InPS2 (P-6m2)

This crystal was built from InSbS2 (P-6m2; itself made from NbInS2 by substitution) by replacing Sb by P.

PBEsol: plane-wave DFT (our DFT code), gave the structure
PET-MAD-S 1.6: machine-learned potential, relaxed for itself

Computing times, on virtual CPUs of a shared Intel Xeon (Granite Rapids) server
Method | k-points | One run
PBEsol (our DFT code) | 12×12×4 | 20 s on 1 CPU
r2SCAN (VASP) | 12×12×4 | not given
HSE06 (VASP) | 7×7×3 | not given
PET-MAD-S 1.6 | n/a | under 1 s on 1 CPU
One run is the wall time to compute the 4-atom cell from scratch, at fixed geometry with those k-points, plus any analysis of its bands, orbitals and charges, which differs between methods.

A machine-learned potential finds that this structure, once disturbed, distorts and gains at least 328 meV per atom. The density of states is a broadened average over interpolated bands, and can be 20% or more from the value at the Fermi level itself. PBEsol: This metal's phonons change too much with the k-mesh or smearing to give. The formation energy's elemental references include orthorhombic P and the S8 molecule. The Fermi velocity is from interpolated bands, which at times puts it 10 to 20% too low.

data_InPS2
_symmetry_space_group_name_H-M 'P-6m2'
_symmetry_Int_Tables_number 187
_cell_length_a 3.243
_cell_length_b 3.243
_cell_length_c 8.588
_cell_angle_alpha 90
_cell_angle_beta 90
_cell_angle_gamma 120
loop_
_atom_site_label
_atom_site_fract_x
_atom_site_fract_y
_atom_site_fract_z
S1 0 0 0.3197
In1 0 0 0
P1 0.3333 0.6667 0.5

At 0 K, PBEsol finds a vibration that is very soft or unstable. In PBEsol it is unstable against its elements.

Property | Method and value
Formation energy (eV/atom) | PBEsol gives 0.090, PET-MAD-S 1.6 gives 0.155
Volume per atom (Å³) | PBEsol gives 19.55, PET-MAD-S 1.6 gives 20.36
Density of states at E_F (states/eV per atom) | PBEsol gives 0.31
Mean Fermi velocity (10⁵ m/s) | PBEsol gives 6.8

It has no band gap in PBEsol.